Relaxed structures: ScNbNi2

A uniaxial stress strained ScNbNi2 along [100]. Positive strain is tensile. Indices refer to the conventional cell of the ordered crystal (Pm). The atoms and the rest of the lattice relaxed, so that the only stress is the imposed one.

ScNbNi2 (Pm), relaxed in PBEsol (VASP):
{"group": "Pm", "cell": {"a": 2.99, "b": 4.102, "c": 5.027, "beta": 107.03}, "sites": [["Nb", "1a", 0.3612, 0, 0.7206], ["Ni", "1a", 0.0797, 0, 0.1611], ["Ni", "1b", 0.916, 0.5, 0.829], ["Sc", "1b", 0.6432, 0.5, 0.2893]]}

ScNbNi2 (Pm), -2.4% uniaxial strain along [100], relaxed in PBEsol (VASP):
{"group": "Pm", "cell": {"a": 2.918, "b": 4.148, "c": 5.042, "beta": 106.75}, "sites": [["Nb", "1a", 0.3595, 0, 0.7185], ["Ni", "1a", 0.0814, 0, 0.1631], ["Ni", "1b", 0.915, 0.5, 0.8292], ["Sc", "1b", 0.6441, 0.5, 0.2892]]}

ScNbNi2 (Pm), -1.2% uniaxial strain along [100], relaxed in PBEsol (VASP):
{"group": "Pm", "cell": {"a": 2.954, "b": 4.124, "c": 5.035, "beta": 106.92}, "sites": [["Nb", "1a", 0.3603, 0, 0.7197], ["Ni", "1a", 0.0805, 0, 0.1618], ["Ni", "1b", 0.9154, 0.5, 0.8292], ["Sc", "1b", 0.6438, 0.5, 0.2893]]}

ScNbNi2 (Pm), +1.2% uniaxial strain along [100], relaxed in PBEsol (VASP):
{"group": "Pm", "cell": {"a": 3.026, "b": 4.078, "c": 5.024, "beta": 107.3}, "sites": [["Nb", "1a", 0.3615, 0, 0.7216], ["Ni", "1a", 0.0796, 0, 0.1606], ["Ni", "1b", 0.9155, 0.5, 0.8286], ["Sc", "1b", 0.6434, 0.5, 0.2891]]}

ScNbNi2 (Pm), +2.4% uniaxial strain along [100], relaxed in PBEsol (VASP):
{"group": "Pm", "cell": {"a": 3.062, "b": 4.051, "c": 5.025, "beta": 107.63}, "sites": [["Nb", "1a", 0.3617, 0, 0.7227], ["Ni", "1a", 0.0797, 0, 0.1601], ["Ni", "1b", 0.9147, 0.5, 0.8283], ["Sc", "1b", 0.6439, 0.5, 0.2889]]}

ScNbNi2 (Pm), +2.4% uniaxial strain along [100], other dimensions held, relaxed in PBEsol (VASP):
{"group": "Pm", "cell": {"a": 3.062, "b": 4.102, "c": 5.037, "beta": 107.41}, "sites": [["Nb", "1a", 0.3627, 0, 0.7238], ["Ni", "1a", 0.0786, 0, 0.1589], ["Ni", "1b", 0.9157, 0.5, 0.8286], ["Sc", "1b", 0.643, 0.5, 0.2888]]}
